Relaxed structures: Nb3VC2

Films of Nb3VC2 with (11-20) faces were cut to different thicknesses. Each has the bulk's composition, and bare surfaces. The in-plane lattice was held at the bulk's, and all atoms relaxed.

The (11-20) surface of Nb3VC2 (P3m1), 4.6 Å film, relaxed in PBE:
18
Lattice="9.717 0 0 0 5.355 0 0 0 16.0917" pbc="T T F"
C 4.847 2.746 6.533
Nb 1.049 4.319 6.548
Nb 3.792 0.989 6.552
C 9.648 2.612 6.578
Nb 6.085 4.413 6.612
V 8.544 1.012 6.847
C 4.9 0.024 8.046
Nb 1.291 1.698 8.046
Nb 6.149 1.834 8.046
V 8.53 3.534 8.046
Nb 3.537 3.661 8.046
C 9.692 5.261 8.046
V 8.544 1.012 9.244
Nb 3.792 0.989 9.539
C 9.648 2.612 9.513
Nb 1.049 4.319 9.544
Nb 6.085 4.413 9.479
C 4.847 2.746 9.559

The (11-20) surface of Nb3VC2 (P3m1), 6.2 Å film, relaxed in PBE:
24
Lattice="9.717 0 0 0 5.355 0 0 0 17.6375" pbc="T T F"
Nb 3.786 0.969 6.504
C 4.901 2.7 6.529
Nb 0.99 4.389 6.539
C 9.573 2.656 6.575
Nb 6.14 4.371 6.583
V 8.55 1.023 6.772
C 4.889 0.015 8.033
Nb 1.208 1.733 7.998
Nb 3.634 3.613 8.003
Nb 6.145 1.781 8.058
V 8.558 3.566 8.088
C 9.645 5.312 8.089
V 8.558 0.889 9.55
C 9.645 2.635 9.549
Nb 3.634 0.935 9.635
C 4.889 2.693 9.604
Nb 1.208 4.411 9.639
Nb 6.145 4.458 9.58
V 8.55 3.701 10.865
C 4.901 0.022 11.109
Nb 0.99 1.712 11.099
Nb 6.14 1.694 11.055
Nb 3.786 3.646 11.133
C 9.573 5.334 11.062

The (11-20) surface of Nb3VC2 (P3m1), 7.7 Å film, relaxed in PBE:
30
Lattice="9.717 0 0 0 5.355 0 0 0 19.1834" pbc="T T F"
Nb 3.791 0.956 6.504
C 4.922 2.691 6.529
C 9.548 2.673 6.634
Nb 0.982 4.397 6.554
Nb 6.128 4.397 6.568
V 8.545 0.992 6.776
C 4.91 0.011 8.011
Nb 1.221 1.739 7.997
Nb 6.189 1.779 8.026
Nb 3.624 3.611 7.972
V 8.5 3.565 8.092
C 9.615 5.321 8.084
Nb 3.696 0.911 9.592
V 8.603 0.898 9.592
C 9.651 2.639 9.592
C 4.883 2.702 9.592
Nb 1.151 4.433 9.592
Nb 6.115 4.477 9.592
V 8.5 3.565 11.091
C 9.615 5.321 11.099
C 4.91 0.011 11.173
Nb 1.221 1.739 11.187
Nb 6.189 1.779 11.157
Nb 3.624 3.611 11.212
V 8.545 0.992 12.407
C 9.548 2.673 12.549
Nb 0.982 4.397 12.629
Nb 6.128 4.397 12.615
Nb 3.791 0.956 12.679
C 4.922 2.691 12.654

The (11-20) surface of Nb3VC2 (P3m1), 9.3 Å film, relaxed in PBE:
36
Lattice="9.717 0 0 0 5.355 0 0 0 20.7292" pbc="T T F"
Nb 3.792 0.959 6.507
C 4.923 2.697 6.514
C 9.543 2.657 6.627
Nb 0.949 4.403 6.564
Nb 6.155 4.407 6.591
V 8.537 0.988 6.805
C 4.914 0.019 8.026
Nb 1.214 1.736 7.996
Nb 6.175 1.793 8.025
Nb 3.628 3.622 7.955
V 8.502 3.549 8.112
C 9.603 5.32 8.123
Nb 3.675 0.919 9.567
V 8.576 0.876 9.608
C 9.637 2.635 9.594
C 4.891 2.711 9.566
Nb 1.17 4.418 9.581
Nb 6.143 4.488 9.57
Nb 1.17 1.741 11.148
V 8.576 3.553 11.121
C 9.637 5.313 11.135
C 4.891 0.033 11.163
Nb 6.143 1.81 11.159
Nb 3.675 3.596 11.162
V 8.502 0.871 12.617
C 9.603 2.642 12.606
C 4.914 2.697 12.703
Nb 1.214 4.414 12.733
Nb 6.175 4.47 12.704
Nb 3.628 0.945 12.774
V 8.537 3.665 13.924
Nb 6.155 1.729 14.139
C 9.543 5.334 14.102
C 4.923 0.02 14.216
Nb 0.949 1.725 14.165
Nb 3.792 3.637 14.223
